Relaxed structures: GeO2

In GeO2, every Ge atom was replaced by Ti or Sn. Each began in the structure of GeO2, and the atoms and the lattice relaxed within its symmetry.

TiO2 (P3221), held on the lattice of GeO2, relaxed in PBE (VASP) (doubtful):
{"group": "P3_221", "cell": {"a": 5.089, "c": 5.766}, "sites": [["O", "6c", 0.0707, 0.6788, 0.5823], ["Ti", "3a", 0, 0.4323, "1/3"]]}
